Sn4TeS7 (Fmm2)

Sn4TeS7 was built from GeS2 (P42/nmc) by replacing Ge by Sn, then replacing 12.5% of the S by Te in an ordered pattern.

How was it computed?
r2SCAN+D3(BJ): meta-GGA DFT, gave the structure
HSE06+D3(BJ): hybrid DFT, relaxed for itself
rVV10: plane-wave DFT, relaxed for itself

Computing times, on virtual CPUs of a shared AMD EPYC server
Method | k-points | One run
r2SCAN+D3(BJ) | 6×6×6 | 3.6 min on 1 CPU
rVV10 | 6×6×6 | 2.4 min on 1 CPU
HISS | 3×3×3 | 68 s on 2 CPUs
HSE06+D3(BJ) | 6×6×6 | 84 s on 12 CPUs
One run is the wall time to compute the 12-atom cell from scratch, at fixed geometry with those k-points, plus any analysis of its bands, orbitals and charges, which differs between methods.

Spin-orbit coupling is left out of the properties listed below, though the crystal holds Te. The formation energy's elemental references include the S8 molecule. HSE06+D3(BJ): In tests on layered crystals, this functional made a layer's own lattice about 1% too small, and put the layers about 3% too close.

Where are the atoms?
The crystal is orthorhombic (Fmm2). Its primitive cell in fractional coordinates:
a, b, c = 5.394, 5.394, 11.916 Å; α, β, γ = 102.84°, 102.84°, 91.02°
Te 0.172 0.172 0.8439
S 0.6909 0.6909 0.8818
S 0.5626 0.0626 0.6251
S 0.0626 0.5626 0.6251
S 0.9298 0.9298 0.3596
S 0.43 0.43 0.36
S 0.3234 0.8234 0.1469
S 0.8234 0.3234 0.1469
Sn 0.2464 0.2464 0.4929
Sn 0.7465 0.7465 0.4929
Sn 0.0023 0.5101 0.0125
Sn 0.5101 0.0023 0.0125

What is known of its stability?
At 0 K, rVV10 finds no imaginary vibration at the zone centre. Its r2SCAN+D3(BJ) energy of mixing from SnS2 and SnTe2 in the P42/nmc structure is +12 meV/atom.

What does the calculation predict?
Property | r2SCAN+D3(BJ) | HSE06+D3(BJ) | rVV10
Band gap (eV) | 0.53 | 1.11 | 0.00
Formation energy (eV/atom) | −0.438 | −0.454 | −0.378
Volume per atom (Å³) | 27.39 | 26.10 | 27.82
Bulk modulus (GPa) | 27 | n/a | 30

In r2SCAN+D3(BJ) the gap is indirect; the valence edge is mainly Te p and S p; the conduction edge is mainly Sn s and S p. The hybrid HISS in a DFT program disagrees on the band gap, giving 1.43 eV.